Orthorhombic CaPdNiAl5 from first principles

The starting structure is a calculated one from the Open Quantum Materials Database.

How was it computed?
Our DFT code relaxed the cell in r2SCAN, with our DFT code's soft PAW datasets, plane waves to 500 eV, Gaussian smearing of 0.1 eV. A copy was also relaxed with PBEsol (our DFT code) and the machine-learned potential SevenNet-0.

Computing times, on virtual CPUs of a shared AMD EPYC server
Method | k-points | One run
r2SCAN (our DFT code) | 11×11×11 | 1.9 min on 2 CPUs
r2SCAN (VASP) | 11×11×11 | not given
PBEsol (our DFT code) | 11×11×11 | 1.9 min on 1 CPU
r2SCAN (our DFT code, second run) | 11×11×11 | 74 s on 2 CPUs
MGGAC (VASP) | 11×11×11 | not given
HSE06 (our DFT code) | 10×10×10 | 1.9 min on 16 CPUs
SevenNet-0 | n/a | under 1 s on 1 CPU
One run is the wall time to compute the 8-atom cell from scratch, at fixed geometry with those k-points, plus any analysis of its bands, orbitals and charges, which differs between methods.

The properties listed below are for a state with no moment on Ni. The density of states is a broadened average over interpolated bands, and can be 20% or more from the value at the Fermi level itself.

Where are the atoms?
The crystal is orthorhombic (Imm2). Its primitive cell in POSCAR format:
CaPdNiAl5
1.0
-1.9802 3.6269 4.8486
1.9802 -3.6269 4.8486
1.9802 3.6269 -4.8486
Al Ca Ni Pd
5 1 1 1
Direct
0.4906 0.9906 0.5
0.5194 0.3377 0.1817
0.1559 0.3377 0.8183
0.8484 0.6505 0.1979
0.4526 0.6505 0.8021
0.0005 0.0005 0
0.2558 0.7558 0.5
0.7386 0.2386 0.5

What does the calculation predict?
Property | Method and value
Formation energy (eV/atom) | r2SCAN gives −0.580, PBEsol gives −0.555, SevenNet-0 gives −0.582
Volume per atom (Å³) | r2SCAN gives 17.41, PBEsol gives 17.23, SevenNet-0 gives 17.73
Bulk modulus (GPa) | PBEsol gives 88, SevenNet-0 gives 84
Density of states at E_F (states/eV per atom) | r2SCAN gives 0.32, PBEsol gives 0.34
Shear modulus (GPa) | PBEsol gives 47, SevenNet-0 gives 26
Debye temperature from elasticity (K) | PBEsol gives 436, SevenNet-0 gives 326
Highest phonon at Γ (cm⁻¹) | PBEsol gives 430, SevenNet-0 gives 412

It has no band gap in r2SCAN. It has none in HSE06 either.

What is known of its stability?
At 0 K, PBEsol finds no imaginary vibration at the zone centre.